Relaxed structures: ScInAl2N4

One point defect at a time was put into ScInAl2N4: Al vacancy (site 1 of 4); Al vacancy (site 3 of 4); In-on-Sc antisite (site 2 of 2). The perfect cell has 48 atoms. Its lattice was held, and the atoms relaxed.

A neutral Al vacancy (site 1 of 4) in ScInAl2N4 (P3m1), 48-atom cell, spin-polarized, relaxed in r2SCAN (doubtful: the result may have an error that comes from the set-up or the analysis):
{"group": "P31m", "cell": {"a": 5.73, "c": 21.369}, "sites": [["Al", "1a", 0, 0, 0.6437], ["Al", "1a", 0, 0, 0.8708], ["Al", "2b", "1/3", "2/3", 0.1086], ["Al", "2b", "1/3", "2/3", 0.6433], ["Al", "2b", "1/3", "2/3", 0.8722], ["Al", "3c", 0, 0.3337, 0.7576], ["In", "3c", 0, 0.3306, 0.5153], ["In", "3c", 0, 0.3522, 0.2398], ["N", "1a", 0, 0, 0.2216], ["N", "1a", 0, 0, 0.4711], ["N", "1a", 0, 0, 0.7314], ["N", "1a", 0, 0, 0.9583], ["N", "2b", "1/3", "2/3", 0.1961], ["N", "2b", "1/3", "2/3", 0.4749], ["N", "2b", "1/3", "2/3", 0.731], ["N", "2b", "1/3", "2/3", 0.9586], ["N", "3c", 0, 0.3325, 0.6177], ["N", "3c", 0, 0.333, 0.8452], ["N", "3c", 0, 0.3391, 0.3411], ["N", "3c", 0, 0.6046, 0.0738], ["Sc", "1a", 0, 0, 0.3726], ["Sc", "2b", "1/3", "2/3", 0.3773], ["Sc", "3c", 0, 0.3341, 0.0005]]}

A neutral Al vacancy (site 1 of 4) in ScInAl2N4 (P3m1), 48-atom cell, spin-polarized, relaxed in PBEsol (doubtful: the result may have an error that comes from the set-up or the analysis):
{"group": "P31m", "cell": {"a": 5.727, "c": 21.286}, "sites": [["Al", "1a", 0, 0, 0.6434], ["Al", "1a", 0, 0, 0.8718], ["Al", "2b", "1/3", "2/3", 0.1089], ["Al", "2b", "1/3", "2/3", 0.643], ["Al", "2b", "1/3", "2/3", 0.8733], ["Al", "3c", 0, 0.6662, 0.7579], ["In", "3c", 0, 0.6603, 0.2388], ["In", "3c", 0, 0.6691, 0.5146], ["N", "1a", 0, 0, 0.2093], ["N", "1a", 0, 0, 0.4709], ["N", "1a", 0, 0, 0.7322], ["N", "1a", 0, 0, 0.9601], ["N", "2b", "1/3", "2/3", 0.1966], ["N", "2b", "1/3", "2/3", 0.4743], ["N", "2b", "1/3", "2/3", 0.7318], ["N", "2b", "1/3", "2/3", 0.9608], ["N", "3c", 0, 0.3899, 0.0728], ["N", "3c", 0, 0.6615, 0.3407], ["N", "3c", 0, 0.6667, 0.8466], ["N", "3c", 0, 0.6674, 0.6178], ["Sc", "1a", 0, 0, 0.372], ["Sc", "2b", "1/3", "2/3", 0.3761], ["Sc", "3c", 0, 0.6692, 0.003]]}

A neutral Al vacancy (site 3 of 4) in ScInAl2N4 (P3m1), 48-atom cell, spin-polarized, relaxed in r2SCAN:
{"group": "P31m", "cell": {"a": 5.73, "c": 21.369}, "sites": [["Al", "1a", 0, 0, 0.1145], ["Al", "1a", 0, 0, 0.6422], ["Al", "2b", "1/3", "2/3", 0.1156], ["Al", "2b", "1/3", "2/3", 0.6405], ["Al", "2b", "1/3", "2/3", 0.8724], ["Al", "3c", 0, 0.3359, 0.7535], ["In", "3c", 0, 0.3324, 0.5142], ["In", "3c", 0, 0.3328, 0.2414], ["N", "1a", 0, 0, 0.2024], ["N", "1a", 0, 0, 0.4738], ["N", "1a", 0, 0, 0.7317], ["N", "1a", 0, 0, 0.9641], ["N", "2b", "1/3", "2/3", 0.2031], ["N", "2b", "1/3", "2/3", 0.4745], ["N", "2b", "1/3", "2/3", 0.7278], ["N", "2b", "1/3", "2/3", 0.9582], ["N", "3c", 0, 0.3318, 0.617], ["N", "3c", 0, 0.3337, 0.3426], ["N", "3c", 0, 0.3348, 0.0907], ["N", "3c", 0, 0.4026, 0.8396], ["Sc", "1a", 0, 0, 0.3757], ["Sc", "2b", "1/3", "2/3", 0.376], ["Sc", "3c", 0, 0.3339, 0.9911]]}

A neutral Al vacancy (site 3 of 4) in ScInAl2N4 (P3m1), 48-atom cell, spin-polarized, relaxed in PBEsol:
{"group": "P31m", "cell": {"a": 5.727, "c": 21.286}, "sites": [["Al", "1a", 0, 0, 0.1128], ["Al", "1a", 0, 0, 0.6422], ["Al", "2b", "1/3", "2/3", 0.1143], ["Al", "2b", "1/3", "2/3", 0.6404], ["Al", "2b", "1/3", "2/3", 0.8722], ["Al", "3c", 0, 0.6643, 0.7545], ["In", "3c", 0, 0.6674, 0.2417], ["In", "3c", 0, 0.6676, 0.514], ["N", "1a", 0, 0, 0.2021], ["N", "1a", 0, 0, 0.4731], ["N", "1a", 0, 0, 0.7319], ["N", "1a", 0, 0, 0.9663], ["N", "2b", "1/3", "2/3", 0.2031], ["N", "2b", "1/3", "2/3", 0.4738], ["N", "2b", "1/3", "2/3", 0.728], ["N", "2b", "1/3", "2/3", 0.9592], ["N", "3c", 0, 0.5983, 0.8406], ["N", "3c", 0, 0.6647, 0.0906], ["N", "3c", 0, 0.6664, 0.3426], ["N", "3c", 0, 0.6681, 0.6165], ["Sc", "1a", 0, 0, 0.3756], ["Sc", "2b", "1/3", "2/3", 0.3759], ["Sc", "3c", 0, 0.6654, 0.9906]]}

A neutral In-on-Sc antisite (site 2 of 2) in ScInAl2N4 (P3m1), 48-atom cell, relaxed in r2SCAN:
{"group": "P31m", "cell": {"a": 5.73, "c": 21.369}, "sites": [["Al", "1a", 0, 0, 0.1131], ["Al", "1a", 0, 0, 0.6437], ["Al", "1a", 0, 0, 0.8688], ["Al", "2b", "1/3", "2/3", 0.1129], ["Al", "2b", "1/3", "2/3", 0.6438], ["Al", "2b", "1/3", "2/3", 0.8688], ["Al", "3c", 0, 0.3333, 0.7564], ["In", "1a", 0, 0, 0.3772], ["In", "3c", 0, 0.3338, 0.2394], ["In", "3c", 0, 0.3357, 0.5165], ["N", "1a", 0, 0, 0.2009], ["N", "1a", 0, 0, 0.4782], ["N", "1a", 0, 0, 0.7318], ["N", "1a", 0, 0, 0.9559], ["N", "2b", "1/3", "2/3", 0.2004], ["N", "2b", "1/3", "2/3", 0.4757], ["N", "2b", "1/3", "2/3", 0.7319], ["N", "2b", "1/3", "2/3", 0.9559], ["N", "3c", 0, 0.3331, 0.0877], ["N", "3c", 0, 0.3333, 0.8444], ["N", "3c", 0, 0.3335, 0.6195], ["N", "3c", 0, 0.3422, 0.3406], ["Sc", "2b", "1/3", "2/3", 0.3767], ["Sc", "3c", 0, 0.3333, 0.9882]]}

A neutral In-on-Sc antisite (site 2 of 2) in ScInAl2N4 (P3m1), 48-atom cell, relaxed in PBEsol:
{"group": "P31m", "cell": {"a": 5.727, "c": 21.286}, "sites": [["Al", "1a", 0, 0, 0.1126], ["Al", "1a", 0, 0, 0.6433], ["Al", "1a", 0, 0, 0.869], ["Al", "2b", "1/3", "2/3", 0.1124], ["Al", "2b", "1/3", "2/3", 0.6434], ["Al", "2b", "1/3", "2/3", 0.869], ["Al", "3c", 0, 0.6667, 0.7564], ["In", "1a", 0, 0, 0.377], ["In", "3c", 0, 0.6641, 0.5162], ["In", "3c", 0, 0.6661, 0.2394], ["N", "1a", 0, 0, 0.2011], ["N", "1a", 0, 0, 0.4782], ["N", "1a", 0, 0, 0.732], ["N", "1a", 0, 0, 0.9566], ["N", "2b", "1/3", "2/3", 0.2005], ["N", "2b", "1/3", "2/3", 0.4754], ["N", "2b", "1/3", "2/3", 0.7321], ["N", "2b", "1/3", "2/3", 0.9567], ["N", "3c", 0, 0.6572, 0.3408], ["N", "3c", 0, 0.6664, 0.6194], ["N", "3c", 0, 0.6667, 0.8449], ["N", "3c", 0, 0.667, 0.0874], ["Sc", "2b", "1/3", "2/3", 0.3765], ["Sc", "3c", 0, 0.6668, 0.9882]]}
